Relaxed structures: GdHg

The outermost plane of Gd on both faces of a (110) film of GdHg was replaced by Mn, La or Lu. The film has 10 atoms in its cell. They relaxed, at the in-plane lattice that an earlier step gave it.

A (110) film of GdHg, about 13 Å thick, spin-polarized, relaxed in PBEsol:
10
Lattice="3.6913 0 0 0 5.2203 0 0 0 23.4407" pbc="T T F"
Gd 0 2.61 6.518
Hg 1.846 0 6.59
Gd 0 0 9.148
Hg 1.846 2.61 9.068
Hg 1.846 0 11.72
Gd 0 2.61 11.72
Gd 0 0 14.292
Hg 1.846 2.61 14.373
Hg 1.846 0 16.85
Gd 0 2.61 16.923

A (110) film of GdHg, about 13 Å thick, spin-polarized, relaxed in r2SCAN:
10
Lattice="3.6913 0 0 0 5.2203 0 0 0 23.4407" pbc="T T F"
Gd 0 2.61 6.39
Hg 1.846 0 6.479
Hg 1.846 2.61 9.017
Gd 0 0 9.095
Hg 1.846 0 11.72
Gd 0 2.61 11.72
Gd 0 0 14.346
Hg 1.846 2.61 14.423
Hg 1.846 0 16.961
Gd 0 2.61 17.051

A (110) film of GdHg, about 13 Å thick, with Mn for the outermost Gd, spin-polarized, relaxed in PBEsol:
10
Lattice="3.6913 0 0 0 5.2203 0 0 0 23.4049" pbc="T T F"
Hg 1.846 0 6.627
Mn 0 2.61 7.046
Gd 0 0 9.048
Hg 1.846 2.61 9.138
Hg 1.846 0 11.702
Gd 0 2.61 11.702
Hg 1.846 2.61 14.267
Gd 0 0 14.356
Mn 0 2.61 16.359
Hg 1.846 0 16.778

A (110) film of GdHg, about 13 Å thick, with Mn for the outermost Gd, spin-polarized, relaxed in r2SCAN:
10
Lattice="3.6913 0 0 0 5.2203 0 0 0 23.4049" pbc="T T F"
Hg 1.846 0 6.548
Mn 0 2.61 6.865
Gd 0 0 9.003
Hg 1.846 2.61 9.08
Hg 1.846 0 11.702
Gd 0 2.61 11.702
Hg 1.846 2.61 14.325
Gd 0 0 14.402
Mn 0 2.61 16.54
Hg 1.846 0 16.856

A (110) film of GdHg, about 13 Å thick, with La for the outermost Gd, spin-polarized, relaxed in PBEsol:
10
Lattice="3.6913 0 0 0 5.2203 0 0 0 23.4049" pbc="T T F"
La 0 2.61 6.3
Hg 1.846 0 6.574
Hg 1.846 2.61 9.016
Gd 0 0 9.142
Hg 1.846 0 11.702
Gd 0 2.61 11.702
Gd 0 0 14.263
Hg 1.846 2.61 14.388
Hg 1.846 0 16.831
La 0 2.61 17.105

A (110) film of GdHg, about 13 Å thick, with La for the outermost Gd, spin-polarized, relaxed in r2SCAN:
10
Lattice="3.6913 0 0 0 5.2203 0 0 0 23.4049" pbc="T T F"
La 0 2.61 6.133
Hg 1.846 0 6.496
Hg 1.846 2.61 8.916
Gd 0 0 9.11
Hg 1.846 0 11.702
Gd 0 2.61 11.702
Gd 0 0 14.295
Hg 1.846 2.61 14.489
Hg 1.846 0 16.909
La 0 2.61 17.272

A (110) film of GdHg, about 13 Å thick, with Lu for the outermost Gd, spin-polarized, relaxed in PBEsol:
10
Lattice="3.6913 0 0 0 5.2203 0 0 0 23.4049" pbc="T T F"
Hg 1.846 0 6.565
Lu 0 2.61 6.666
Gd 0 0 9.125
Hg 1.846 2.61 9.063
Hg 1.846 0 11.702
Gd 0 2.61 11.702
Gd 0 0 14.28
Hg 1.846 2.61 14.342
Lu 0 2.61 16.739
Hg 1.846 0 16.84

A (110) film of GdHg, about 13 Å thick, with Lu for the outermost Gd, spin-polarized, relaxed in r2SCAN:
10
Lattice="3.6913 0 0 0 5.2203 0 0 0 23.4049" pbc="T T F"
Hg 1.846 0 6.449
Lu 0 2.61 6.511
Hg 1.846 2.61 8.979
Gd 0 0 9.093
Hg 1.846 0 11.702
Gd 0 2.61 11.702
Gd 0 0 14.312
Hg 1.846 2.61 14.425
Lu 0 2.61 16.894
Hg 1.846 0 16.956
